Relaxed structures: In4Se3S

A uniaxial stress strained In4Se3S along [1-100]. Positive strain is tensile. The atoms and the rest of the lattice relaxed, so that the only stress is the imposed one.

In4Se3S (P3m1), -1% uniaxial strain along [1-100], relaxed in PBE+D3(BJ) (GPAW):
{"group": "Cm", "cell": {"a": 6.837, "b": 3.999, "c": 16.457, "beta": 90.01}, "sites": [["In", "2a", 0.1669, 0.5, 0.0795], ["In", "2a", 0.1675, 0.5, 0.9102], ["In", "2a", 0.3311, 0, 0.418], ["In", "2a", 0.3311, 0, 0.5868], ["S", "2a", 0.0024, 0, 0.8418], ["Se", "2a", 0.0021, 0, 0.1593], ["Se", "2a", 0.1661, 0.5, 0.3381], ["Se", "2a", 0.1662, 0.5, 0.6663]]}

In4Se3S (P3m1), -0.5% uniaxial strain along [1-100], relaxed in PBE+D3(BJ) (GPAW):
{"group": "Cm", "cell": {"a": 6.871, "b": 3.993, "c": 16.438, "beta": 90.0}, "sites": [["In", "2a", 0.1668, 0.5, 0.0796], ["In", "2a", 0.1671, 0.5, 0.9101], ["In", "2a", 0.3322, 0, 0.4179], ["In", "2a", 0.3322, 0, 0.5869], ["S", "2a", 0.0012, 0, 0.8419], ["Se", "2a", 0.0011, 0, 0.1592], ["Se", "2a", 0.1663, 0.5, 0.3381], ["Se", "2a", 0.1664, 0.5, 0.6663]]}

In4Se3S (P3m1), +0.5% uniaxial strain along [1-100], relaxed in PBE+D3(BJ) (GPAW):
{"group": "Cm", "cell": {"a": 6.94, "b": 3.981, "c": 16.396, "beta": 90.0}, "sites": [["In", "2a", 0.1655, 0.5, 0.5872], ["In", "2a", 0.1655, 0.5, 0.4177], ["In", "2a", 0.3334, 0, 0.0797], ["In", "2a", 0.3338, 0, 0.9098], ["S", "2a", 0.0012, 0, 0.842], ["Se", "2a", 0.001, 0, 0.1591], ["Se", "2a", 0.3331, 0, 0.3382], ["Se", "2a", 0.3331, 0, 0.6663]]}

In4Se3S (P3m1), +1% uniaxial strain along [1-100], relaxed in PBE+D3(BJ) (GPAW):
{"group": "Cm", "cell": {"a": 6.975, "b": 3.976, "c": 16.368, "beta": 90.01}, "sites": [["In", "2a", 0.1642, 0.5, 0.5874], ["In", "2a", 0.1642, 0.5, 0.4175], ["In", "2a", 0.334, 0, 0.0799], ["In", "2a", 0.3345, 0, 0.9095], ["S", "2a", 0.0026, 0, 0.8419], ["Se", "2a", 0.0023, 0, 0.1591], ["Se", "2a", 0.3324, 0, 0.3382], ["Se", "2a", 0.3325, 0, 0.6664]]}

In4Se3S (P3m1), +1% uniaxial strain along [1-100], other dimensions held, relaxed in PBE+D3(BJ) (GPAW):
{"group": "Cm", "cell": {"a": 6.975, "b": 3.987, "c": 16.415, "beta": 90.0}, "sites": [["In", "2a", 0.165, 0.5, 0.4127], ["In", "2a", 0.165, 0.5, 0.5823], ["In", "2a", 0.3336, 0, 0.9203], ["In", "2a", 0.334, 0, 0.0903], ["S", "2a", 0.0018, 0, 0.1576], ["Se", "2a", 0.0016, 0, 0.8414], ["Se", "2a", 0.3329, 0, 0.6613], ["Se", "2a", 0.3329, 0, 0.3341]]}
